Crystal record: NiAsO3 (R3c)

This crystal was derived from CoAsO3 (R3; itself made from BiNiO3 by substitution) by replacing Co by Ni.

How was it computed?
Structure relaxed by PBEsol in the program VASP. Relaxed separately: the machine-learned potential SevenNet-l3i5.

Computing times, on virtual CPUs of a shared server
Method | k-points | One run
PBEsol (VASP) | 7×7×7 | 2.6 min on 2 CPUs
MS2 (VASP) | 7×7×7 | 11 min on 8 CPUs
SevenNet-l3i5 | n/a | 1.4 s on 1 CPU
One run is the wall time to compute the 10-atom cell from scratch, at fixed geometry with those k-points, plus any analysis of its bands, orbitals and charges, which differs between methods.

A machine-learned potential finds that this structure, once disturbed, distorts and gains at least 46 meV per atom. PBEsol often misses the gap of magnetic compounds like this one. Bulk NiAsO3 was computed with parallel spins. At its relaxed geometry under PBEsol, the lower of two antiparallel starts ends about 95 meV per magnetic atom lower, so the moment, gap and stability given are not the ground state's.

Where are the atoms?
The crystal is trigonal (R3c). Its primitive cell in JSON:
{"lattice_angstrom": [[2.5094, -1.4488, -4.7432], [-2.5094, -1.4488, -4.7432], [0.0, 2.8976, -4.7432]], "species": ["O", "O", "O", "O", "O", "O", "Ni", "Ni", "As", "As"], "fractional": [[0.2181, 0.9232, 0.5845], [0.9232, 0.5845, 0.2181], [0.5845, 0.2181, 0.9232], [0.0845, 0.4232, 0.7181], [0.7181, 0.0845, 0.4232], [0.4232, 0.7181, 0.0845], [0.5056, 0.5056, 0.5056], [0.0056, 0.0056, 0.0056], [0.2969, 0.2969, 0.2969], [0.7969, 0.7969, 0.7969]]}

What is known of its stability?
At 0 K, SevenNet-l3i5 finds it unstable, with imaginary vibration at the zone centre (down to 370i cm⁻¹).

What does the calculation predict?
Property | Method and value
Formation energy (eV/atom) | PBEsol gives −0.917
Spin moment per atom (μB) | PBEsol gives 0.35
Volume per atom (Å³) | PBEsol gives 10.35, SevenNet-l3i5 gives 11.13
Bulk modulus (GPa) | SevenNet-l3i5 gives 156

It has no band gap in PBEsol, and the states at the Fermi level are mainly Ni d and O p.